RhCu4Zn5 (P4/mmm)

The starting structure is a calculated one from the Alexandria database (agm006115482).

Method
We optimised the atoms and lattice with plane-wave r2SCAN in our DFT code, keeping the symmetry. For comparison we relaxed it with PBEsol (our DFT code) and the machine-learned potential MACE-MPA-0.

Computing times, on virtual CPUs of a shared AMD EPYC server
Method | k-points | One run
r2SCAN (our DFT code) | 11×11×3 | 52 s on 1 CPU
r2SCAN (VASP) | 11×11×3 | not given
PBEsol (our DFT code) | 11×11×3 | 44 s on 1 CPU
OFR2 (VASP) | 11×11×3 | not given
r2SCAN+SOC (our DFT code) | 11×11×3 | 68 s on 2 CPUs
HSE06 (our DFT code) | 10×10×3 | 41 s on 8 CPUs
MACE-MPA-0 | n/a | under 1 s on 1 CPU
One run is the wall time to compute the 10-atom cell from scratch, at fixed geometry with those k-points, plus any analysis of its bands, orbitals and charges, which differs between methods.

The density of states is a broadened average over interpolated bands, and can be 20% or more from the value at the Fermi level itself.

Properties
Formation energy (eV/atom): r2SCAN gives −0.182, PBEsol gives −0.166, MACE-MPA-0 gives −0.165
Volume per atom (Å³): r2SCAN gives 12.62, PBEsol gives 12.48, MACE-MPA-0 gives 13.19
Bulk modulus (GPa): PBEsol gives 147, MACE-MPA-0 gives 121
Density of states at E_F (states/eV per atom): r2SCAN gives 0.26, PBEsol gives 0.27
Shear modulus (GPa): PBEsol gives 50, MACE-MPA-0 gives 43
Highest phonon at Γ (cm⁻¹): PBEsol gives 224, MACE-MPA-0 gives 189

It has no band gap in r2SCAN. It has none in HSE06 either.

Stability
At 0 K, PBEsol finds no imaginary vibration at the zone centre.

Structure
{"space_group": "P4/mmm (No. 123)", "abc_angstrom": [2.972, 2.972, 14.29], "angles": [90, 90, 90], "sites": [["Cu", "2g", 0, 0, 0.2033], ["Cu", "2g", 0, 0, 0.4005], ["Zn", "1d", 0.5, 0.5, 0.5], ["Zn", "2h", 0.5, 0.5, 0.1037], ["Zn", "2h", 0.5, 0.5, 0.3028], ["Rh", "1a", 0, 0, 0]]}